Crystal record: Sr2GaSiN (P21/m)

Sr2GaSiN was built from Sr2GaGeN (P21/m) by replacing Ge by Si.

The geometry is from r2SCAN (VASP, 520 eV cutoff) under symmetry constraints. Single-point runs followed with the hybrid HSE06 (VASP). Values from PBEsol (VASP) and the machine-learned potential PET-OMat-S follow a separate relaxation.

Computing times, on virtual CPUs of a shared AMD EPYC server
Method | k-points | One run
r2SCAN (VASP) | 4×6×3 | not given
PBEsol (VASP) | 4×6×3 | not given
SCAN (GPAW) | 4×6×3 | 10 min on 6 CPUs
HSE06 (VASP) | 2×4×2 | not given
HSEsol (VASP) | 2×4×2 | not given
PET-OMat-S | n/a | under 1 s on 1 CPU
One run is the wall time to compute the 10-atom cell from scratch, at fixed geometry with those k-points, plus any analysis of its bands, orbitals and charges, which differs between methods.

{"space_group": "P21/m (No. 11)", "abc_angstrom": [6.91, 4.033, 8.767], "angles": [90, 108.57, 90], "sites": [["N", "2e", 0.1782, 0.25, 0.171], ["Ga", "2e", 0.4672, 0.25, 0.2476], ["Si", "2e", 0.3307, 0.25, 0.7028], ["Sr", "2e", 0.1862, 0.75, 0.3779], ["Sr", "2e", 0.7977, 0.25, 0.0336]]}

Ga has 1 N at 1.89 and 2 Si at 2.41 Å.

Band gap (eV): r2SCAN gives 0.26, HSE06 gives 0.62, PBEsol gives 0.00
Formation energy (eV/atom): r2SCAN gives −0.742, PBEsol gives −0.659, PET-OMat-S gives −0.606
Volume per atom (Å³): r2SCAN gives 23.16, PBEsol gives 22.50, PET-OMat-S gives 23.47
Bulk modulus (GPa): r2SCAN gives 55, PBEsol gives 54, PET-OMat-S gives 50
Shear modulus (GPa): r2SCAN gives 37, PBEsol gives 35, PET-OMat-S gives 33
Debye temperature from elasticity (K): r2SCAN gives 348, PBEsol gives 337, PET-OMat-S gives 328

At 0 K, PBEsol finds no imaginary vibration at the zone centre.